Crystal record: Hf8Rh2AgAu (I4/mmm)

This crystal was derived from Hf4RhAu (P4/mmm) by replacing 50% of the Au by Ag in an ordered pattern.

Method
We optimised the atoms and lattice with plane-wave r2SCAN in our DFT code, keeping the symmetry. For comparison we relaxed it with the hybrid HSE06 (our DFT code), PBEsol (our DFT code) and the machine-learned potential MACE-MPA-0.

Computing times, on virtual CPUs of a shared AMD EPYC server
Method | k-points | One run
r2SCAN (our DFT code) | 6×6×6 | 97 s on 1 CPU
r2SCAN (VASP) | 6×6×6 | not given
PBEsol (our DFT code) | 6×6×6 | 80 s on 1 CPU
TM (VASP) | 6×6×6 | not given
r2SCAN+SOC (our DFT code) | 6×6×6 | 68 s on 6 CPUs
HSEsol (our DFT code) | 6×6×6 | 68 s on 16 CPUs
HSE06 (our DFT code) | 6×6×6 | 67 s on 16 CPUs
MACE-MPA-0 | n/a | under 1 s on 1 CPU
One run is the wall time to compute the 12-atom cell from scratch, at fixed geometry with those k-points, plus any analysis of its bands, orbitals and charges, which differs between methods.

HSE06 tends to make a metal's bands too wide and its moments too large, so a GGA is often nearer to measurement. The density of states is a broadened average over interpolated bands, and can be 20% or more from the value at the Fermi level itself.

Properties
Property | r2SCAN | HSE06 | PBEsol | MACE-MPA-0
Formation energy (eV/atom) | −0.467 | −0.502 | −0.450 | −0.458
Volume per atom (Å³) | 19.53 | 19.72 | 19.06 | 19.58
Bulk modulus (GPa) | n/a | n/a | 147 | 151
Density of states within 0.4 eV of E_F (states/eV per atom) | 0.57 | 0.45 | 0.61 | n/a
Shear modulus (GPa) | n/a | n/a | 62 | 56
Debye temperature from elasticity (K) | n/a | n/a | 262 | 252

It has no band gap in r2SCAN. It has none in HSEsol or HSE06 either.

Stability
At 0 K, r2SCAN finds no imaginary vibration at the zone centre.

Structure
data_Hf8Rh2AgAu
_symmetry_space_group_name_H-M 'I4/mmm'
_symmetry_Int_Tables_number 139
_cell_length_a 4.574
_cell_length_b 4.574
_cell_length_c 22.396
_cell_angle_alpha 90
_cell_angle_beta 90
_cell_angle_gamma 90
loop_
_atom_site_label
_atom_site_fract_x
_atom_site_fract_y
_atom_site_fract_z
Rh1 0 0.5 0.25
Hf1 0 0.5 0.0855
Hf2 0 0 0.324
Hf3 0 0 0.1767
Ag1 0 0 0.5
Au1 0 0 0